Relaxed structures: CsRbBi2F8

Biaxial strain was applied to CsRbBi2F8 in the (010) plane. Positive strain is tensile. Indices refer to the conventional cell of the ordered crystal (P2/m). On the hexagonal axes of the simpler crystal in which Cs and Rb aren't told apart, (010) is of the type {11-20}. The atoms and the rest of the lattice relaxed, so that the only stress is the imposed one.

CsRbBi2F8 (P2/m), -1% biaxial strain in the (010) plane, relaxed in PBEsol:
{"group": "P2/m", "cell": {"a": 7.171, "b": 4.212, "c": 7.797, "beta": 107.93}, "sites": [["Bi", "1f", 0, 0.5, 0.5], ["Bi", "1g", 0.5, 0, 0.5], ["Cs", "1a", 0, 0, 0], ["F", "2m", 0.1444, 0, 0.4354], ["F", "2m", 0.4164, 0, 0.1998], ["F", "2n", 0.1117, 0.5, 0.7997], ["F", "2n", 0.3495, 0.5, 0.5507], ["Rb", "1e", 0.5, 0.5, 0]]}

CsRbBi2F8 (P2/m), -0.5% biaxial strain in the (010) plane, relaxed in PBEsol:
{"group": "P2/m", "cell": {"a": 7.207, "b": 4.193, "c": 7.837, "beta": 107.93}, "sites": [["Bi", "1f", 0, 0.5, 0.5], ["Bi", "1g", 0.5, 0, 0.5], ["Cs", "1a", 0, 0, 0], ["F", "2m", 0.1444, 0, 0.4357], ["F", "2m", 0.415, 0, 0.2008], ["F", "2n", 0.1128, 0.5, 0.7985], ["F", "2n", 0.3493, 0.5, 0.5501], ["Rb", "1e", 0.5, 0.5, 0]]}

CsRbBi2F8 (P2/m), +0.5% biaxial strain in the (010) plane, relaxed in PBEsol:
{"group": "P2/m", "cell": {"a": 7.28, "b": 4.156, "c": 7.915, "beta": 107.93}, "sites": [["Bi", "1f", 0, 0.5, 0.5], ["Bi", "1g", 0.5, 0, 0.5], ["Cs", "1a", 0, 0, 0], ["F", "2m", 0.1442, 0, 0.4362], ["F", "2m", 0.4124, 0, 0.203], ["F", "2n", 0.1147, 0.5, 0.7962], ["F", "2n", 0.3491, 0.5, 0.5491], ["Rb", "1e", 0.5, 0.5, 0]]}

CsRbBi2F8 (P2/m), +1% biaxial strain in the (010) plane, relaxed in PBEsol:
{"group": "P2/m", "cell": {"a": 7.316, "b": 4.138, "c": 7.955, "beta": 107.93}, "sites": [["Bi", "1f", 0, 0.5, 0.5], ["Bi", "1g", 0.5, 0, 0.5], ["Cs", "1a", 0, 0, 0], ["F", "2m", 0.144, 0, 0.4364], ["F", "2m", 0.4113, 0, 0.204], ["F", "2n", 0.1155, 0.5, 0.795], ["F", "2n", 0.3491, 0.5, 0.5487], ["Rb", "1e", 0.5, 0.5, 0]]}

CsRbBi2F8 (P2/m), +1% biaxial strain in the (010) plane, other dimensions held, relaxed in PBEsol:
{"group": "P2/m", "cell": {"a": 7.316, "b": 4.174, "c": 7.955, "beta": 107.93}, "sites": [["Bi", "1f", 0, 0.5, 0.5], ["Bi", "1g", 0.5, 0, 0.5], ["Cs", "1a", 0, 0, 0], ["F", "2m", 0.1448, 0, 0.4384], ["F", "2m", 0.4125, 0, 0.2041], ["F", "2n", 0.1142, 0.5, 0.7951], ["F", "2n", 0.3484, 0.5, 0.5466], ["Rb", "1e", 0.5, 0.5, 0]]}
